Relaxed structures from a DFT study of Se on N's site in GaN (P63mc)

They can include metastable forms, forms that only their symmetry keeps from distorting, and reference structures, such as a clean host or a free molecule. Many lattices were held, and may come from another functional.

A supercell with the defect (36 Ga, 35 N and 1 Se atoms, charge +1), relaxed in r2SCAN:
72
Lattice="9.567 0 0 4.7835 8.2853 0 0 0 10.3854" pbc="T T T"
Ga 4.786 4.605 0.003
N 3.226 1.843 1.941
N 6.337 1.843 1.941
Se 9.564 1.839 1.893
N 7.948 4.633 1.941
N 11.182 4.633 1.941
N 6.392 7.327 1.941
N 12.737 7.327 1.941
N 4.781 4.601 1.954
N 9.565 7.362 1.953
Ga 4.781 0.919 2.588
Ga 3.192 3.683 2.594
Ga 6.37 3.683 2.594
Ga 4.781 6.436 2.594
Ga 7.97 6.442 2.588
Ga 11.159 6.442 2.588
Ga 1.855 0.767 2.716
Ga 7.707 0.767 2.716
Ga 9.564 3.984 2.716
N 4.787 0.92 4.541
N 3.193 3.685 4.543
N 6.38 3.685 4.543
N 4.787 6.445 4.543
N 7.978 6.448 4.541
N 11.162 6.448 4.541
N 1.63 0.904 4.612
N 7.943 0.904 4.612
N 9.57 3.722 4.612
Ga 9.57 1.844 5.17
Ga 3.221 1.861 5.212
Ga 6.352 1.861 5.212
Ga 4.786 4.605 5.191
Ga 7.945 4.622 5.212
Ga 11.194 4.622 5.212
Ga 6.38 7.333 5.212
Ga 12.759 7.333 5.212
Ga 9.57 7.367 5.193
N 9.565 1.839 7.137
N 3.208 1.852 7.144
N 6.354 1.852 7.144
N 4.781 4.601 7.147
N 7.948 4.613 7.144
N 11.181 4.613 7.144
N 6.375 7.337 7.144
N 12.754 7.337 7.144
N 9.565 7.362 7.144
Ga 1.628 0.898 7.707
Ga 7.934 0.898 7.707
Ga 9.565 3.722 7.707
Ga 4.781 0.913 7.794
Ga 3.194 3.685 7.796
Ga 6.368 3.685 7.796
Ga 4.781 6.433 7.796
Ga 7.974 6.445 7.794
Ga 11.155 6.445 7.794
N 1.637 0.9 9.655
N 4.786 0.92 9.742
N 7.936 0.9 9.655
N 9.57 3.731 9.655
N 7.978 6.448 9.742
N 11.162 6.448 9.742
N 3.191 3.684 9.751
N 6.382 3.684 9.751
N 4.786 6.448 9.751
Ga 9.57 1.844 9.949
Ga 3.193 1.84 10.363
Ga 6.38 1.84 10.363
Ga 7.978 4.608 10.363
Ga 11.162 4.608 10.363
Ga 6.384 7.368 10.363
Ga 9.57 7.367 10.378
Ga 12.756 7.368 10.363

A supercell with the defect (96 Ga, 95 N and 1 Se atoms, charge +1), relaxed in r2SCAN:
192
Lattice="12.756 0 0 6.378 11.047 0 0 0 15.5782" pbc="T T T"
N 3.253 1.839 1.95
N 9.502 1.84 1.95
Se 12.756 1.841 1.911
N 6.377 1.853 1.941
N 11.13 4.659 1.95
N 14.381 4.659 1.95
N 9.556 7.358 1.941
N 15.955 7.358 1.941
N 8.005 10.07 1.949
N 17.506 10.071 1.95
N 4.782 4.602 1.954
N 7.973 4.602 1.954
N 6.377 7.365 1.954
N 12.755 7.368 1.954
N 11.164 10.124 1.954
N 14.347 10.124 1.954
Ga 4.834 0.917 2.598
Ga 7.922 0.917 2.598
Ga 3.194 3.685 2.604
Ga 6.377 3.688 2.593
Ga 9.561 3.685 2.605
Ga 4.788 6.44 2.593
Ga 7.967 6.441 2.593
Ga 11.138 6.489 2.598
Ga 14.373 6.489 2.598
Ga 6.378 9.198 2.605
Ga 9.595 9.163 2.598
Ga 12.756 9.206 2.595
Ga 15.917 9.163 2.598
Ga 1.878 0.755 2.717
Ga 10.877 0.756 2.717
Ga 12.755 4.01 2.717
N 6.379 3.682 4.548
N 4.784 6.445 4.548
N 7.975 6.445 4.548
N 12.757 9.206 4.549
N 1.63 0.9 4.613
N 4.79 0.92 4.553
N 7.968 0.92 4.553
N 11.128 0.901 4.612
N 3.188 3.681 4.559
N 9.57 3.682 4.559
N 12.757 3.724 4.612
N 11.161 6.45 4.553
N 14.353 6.45 4.553
N 6.379 9.209 4.559
N 9.572 9.202 4.553
N 15.943 9.202 4.553
Ga 6.379 1.845 5.201
Ga 12.757 1.842 5.18
Ga 3.218 1.853 5.232
Ga 9.54 1.853 5.232
Ga 4.79 4.606 5.193
Ga 7.968 4.607 5.192
Ga 11.139 4.622 5.232
Ga 14.375 4.622 5.232
Ga 6.379 7.359 5.193
Ga 9.565 7.363 5.201
Ga 12.757 7.369 5.197
Ga 15.949 7.363 5.201
Ga 7.978 10.097 5.232
Ga 11.166 10.125 5.197
Ga 14.348 10.125 5.197
Ga 17.536 10.097 5.232
N 12.755 1.841 7.135
N 4.786 4.604 7.145
N 7.969 4.604 7.145
N 6.378 7.36 7.145
N 12.756 7.365 7.148
N 11.162 10.126 7.148
N 14.349 10.125 7.148
N 3.195 1.844 7.17
N 6.377 1.843 7.15
N 9.559 1.844 7.17
N 11.154 4.607 7.17
N 14.356 4.607 7.17
N 9.565 7.363 7.15
N 15.946 7.363 7.15
N 7.972 10.118 7.17
N 17.539 10.118 7.17
Ga 1.594 0.92 7.789
Ga 4.79 0.916 7.796
Ga 7.965 0.916 7.795
Ga 11.161 0.92 7.789
Ga 3.199 3.688 7.798
Ga 6.378 3.684 7.791
Ga 9.556 3.688 7.798
Ga 12.755 3.682 7.789
Ga 4.785 6.443 7.791
Ga 7.971 6.443 7.791
Ga 11.161 6.452 7.796
Ga 14.35 6.452 7.796
Ga 6.378 9.193 7.798
Ga 9.574 9.201 7.796
Ga 12.756 9.205 7.79
Ga 15.937 9.201 7.796
N 1.596 0.921 9.745
N 4.79 0.918 9.744
N 7.967 0.918 9.744
N 11.162 0.921 9.745
N 3.197 3.687 9.743
N 6.379 3.684 9.745
N 9.561 3.687 9.743
N 12.757 3.684 9.745
N 4.785 6.444 9.745
N 7.973 6.445 9.745
N 11.162 6.452 9.744
N 14.351 6.452 9.744
N 6.379 9.198 9.744
N 9.574 9.203 9.744
N 12.757 9.207 9.743
N 15.94 9.203 9.744
Ga 3.2 1.846 10.366
Ga 6.379 1.844 10.385
Ga 9.558 1.846 10.366
Ga 12.757 1.842 10.376
Ga 4.788 4.606 10.388
Ga 7.969 4.606 10.387
Ga 11.154 4.61 10.366
Ga 14.36 4.61 10.366
Ga 6.379 7.361 10.388
Ga 9.566 7.365 10.385
Ga 12.757 7.369 10.384
Ga 15.947 7.364 10.385
Ga 7.975 10.117 10.366
Ga 11.165 10.126 10.384
Ga 14.349 10.126 10.384
Ga 17.538 10.117 10.366
N 3.206 1.849 12.317
N 6.377 1.844 12.339
N 9.548 1.849 12.317
N 12.755 1.841 12.348
N 4.784 4.603 12.343
N 7.97 4.604 12.343
N 11.144 4.615 12.317
N 14.366 4.615 12.317
N 6.377 7.362 12.343
N 9.564 7.363 12.339
N 12.755 7.366 12.338
N 15.947 7.363 12.339
N 7.974 10.106 12.317
N 11.162 10.125 12.338
N 14.348 10.125 12.338
N 17.536 10.106 12.317
Ga 1.633 0.897 12.902
Ga 11.121 0.897 12.902
Ga 12.755 3.728 12.902
Ga 4.789 0.919 12.972
Ga 7.965 0.919 12.972
Ga 3.19 3.683 12.971
Ga 6.377 3.683 12.979
Ga 9.564 3.683 12.971
Ga 4.784 6.443 12.979
Ga 7.971 6.443 12.979
Ga 11.159 6.45 12.972
Ga 14.351 6.45 12.972
Ga 6.377 9.202 12.971
Ga 9.571 9.201 12.972
Ga 12.755 9.206 12.978
Ga 15.94 9.201 12.972
N 1.638 0.896 14.856
N 4.788 0.919 14.929
N 7.97 0.919 14.929
N 11.12 0.897 14.857
N 3.185 3.68 14.937
N 6.379 3.685 14.936
N 9.572 3.68 14.936
N 12.756 3.732 14.856
N 4.785 6.444 14.936
N 7.972 6.444 14.936
N 11.163 6.449 14.929
N 14.351 6.449 14.929
N 6.379 9.212 14.936
N 9.572 9.205 14.929
N 12.757 9.207 14.935
N 15.942 9.205 14.929
Ga 12.757 1.842 15.153
Ga 3.198 1.838 15.56
Ga 6.379 1.844 15.563
Ga 9.559 1.838 15.561
Ga 4.784 4.604 15.574
Ga 7.973 4.604 15.574
Ga 11.161 4.613 15.56
Ga 14.352 4.613 15.561
Ga 6.379 7.365 15.574
Ga 9.566 7.365 15.563
Ga 12.757 7.368 15.57
Ga 15.947 7.365 15.563
Ga 7.98 10.121 15.56
Ga 11.164 10.126 15.57
Ga 14.349 10.126 15.57
Ga 17.533 10.122 15.56

A supercell with the defect (36 Ga, 35 N and 1 Se atoms, charge +1), relaxed in HSE06 with r2SCAN's correction to the forces for the k-mesh:
72
Lattice="9.5511 0 0 4.7755 8.2715 0 0 0 10.3603" pbc="T T T"
Ga 4.778 4.598 0.002
N 3.219 1.838 1.938
N 6.327 1.838 1.938
Se 9.548 1.836 1.887
N 7.936 4.625 1.938
N 11.162 4.625 1.938
N 6.382 7.316 1.938
N 12.715 7.316 1.938
N 9.548 7.35 1.949
N 4.773 4.593 1.951
Ga 4.773 0.918 2.58
Ga 3.186 3.677 2.587
Ga 6.361 3.677 2.587
Ga 4.773 6.426 2.587
Ga 7.956 6.431 2.58
Ga 11.141 6.431 2.58
Ga 1.853 0.765 2.71
Ga 7.694 0.765 2.71
Ga 9.549 3.978 2.71
N 4.779 0.919 4.53
N 3.188 3.68 4.533
N 6.369 3.679 4.533
N 4.779 6.435 4.533
N 7.965 6.437 4.53
N 11.143 6.437 4.53
N 1.627 0.903 4.6
N 7.93 0.903 4.6
N 9.554 3.716 4.6
Ga 9.554 1.84 5.156
Ga 3.216 1.858 5.199
Ga 6.341 1.858 5.199
Ga 4.778 4.598 5.178
Ga 7.932 4.614 5.199
Ga 11.175 4.614 5.199
Ga 6.37 7.321 5.199
Ga 12.738 7.321 5.199
Ga 9.554 7.355 5.179
N 3.203 1.849 7.127
N 6.344 1.849 7.127
N 9.549 1.836 7.121
N 4.773 4.593 7.13
N 7.935 4.605 7.127
N 11.162 4.605 7.127
N 6.365 7.325 7.127
N 12.733 7.325 7.127
N 9.549 7.35 7.127
Ga 1.627 0.896 7.687
Ga 7.92 0.896 7.687
Ga 9.549 3.717 7.687
Ga 4.773 0.912 7.774
Ga 3.189 3.679 7.777
Ga 6.358 3.679 7.777
Ga 4.773 6.423 7.777
Ga 7.961 6.434 7.774
Ga 11.136 6.434 7.774
N 1.633 0.899 9.633
N 7.923 0.899 9.632
N 9.554 3.724 9.632
N 4.778 0.919 9.72
N 3.185 3.678 9.728
N 6.372 3.678 9.728
N 4.778 6.437 9.728
N 7.965 6.437 9.72
N 11.143 6.437 9.72
Ga 9.553 1.841 9.918
Ga 3.186 1.837 10.337
Ga 6.369 1.837 10.337
Ga 7.965 4.6 10.337
Ga 11.143 4.6 10.337
Ga 6.373 7.356 10.337
Ga 12.734 7.356 10.337
Ga 9.553 7.355 10.352

A supercell with the defect (36 Ga, 35 N and 1 Se atoms, charge +1), relaxed in PBEsol with r2SCAN's correction to the forces for the k-mesh:
72
Lattice="9.5416 0 0 4.7708 8.2633 0 0 0 10.3637" pbc="T T T"
Ga 4.774 4.593 0.004
N 3.216 1.838 1.936
N 6.32 1.838 1.936
Se 9.539 1.834 1.885
N 7.925 4.619 1.935
N 11.152 4.62 1.936
N 6.374 7.307 1.936
N 9.539 7.343 1.948
N 12.704 7.307 1.936
N 4.768 4.588 1.95
Ga 4.768 0.916 2.583
Ga 3.182 3.673 2.589
Ga 6.354 3.673 2.589
Ga 4.768 6.419 2.589
Ga 7.949 6.425 2.583
Ga 11.129 6.425 2.583
Ga 1.852 0.763 2.713
Ga 7.685 0.763 2.713
Ga 9.539 3.976 2.713
N 4.774 0.918 4.53
N 3.185 3.676 4.533
N 6.363 3.676 4.533
N 4.774 6.428 4.533
N 7.958 6.432 4.53
N 11.133 6.432 4.53
N 1.627 0.902 4.603
N 7.922 0.902 4.603
N 9.545 3.713 4.603
Ga 9.545 1.839 5.155
Ga 3.214 1.857 5.202
Ga 6.334 1.857 5.202
Ga 4.774 4.593 5.181
Ga 7.924 4.611 5.202
Ga 11.165 4.611 5.202
Ga 6.363 7.313 5.202
Ga 9.545 7.348 5.183
Ga 12.726 7.313 5.202
N 3.2 1.847 7.129
N 6.336 1.847 7.129
N 9.539 1.834 7.119
N 4.768 4.588 7.132
N 7.926 4.6 7.129
N 11.152 4.6 7.128
N 6.358 7.316 7.129
N 9.539 7.343 7.129
N 12.72 7.316 7.129
Ga 1.624 0.895 7.689
Ga 7.912 0.895 7.689
Ga 9.539 3.712 7.689
Ga 4.768 0.911 7.779
Ga 3.185 3.675 7.781
Ga 6.351 3.675 7.781
Ga 4.768 6.416 7.781
Ga 7.953 6.427 7.779
Ga 11.125 6.427 7.779
N 1.634 0.897 9.634
N 7.914 0.897 9.634
N 9.545 3.723 9.633
N 4.774 0.918 9.722
N 3.183 3.675 9.731
N 6.365 3.675 9.731
N 4.774 6.431 9.731
N 7.957 6.431 9.722
N 11.133 6.431 9.722
Ga 9.544 1.839 9.922
Ga 3.183 1.836 10.342
Ga 6.364 1.836 10.342
Ga 7.957 4.595 10.342
Ga 11.132 4.596 10.342
Ga 6.367 7.35 10.342
Ga 12.722 7.35 10.342
Ga 9.544 7.348 10.356
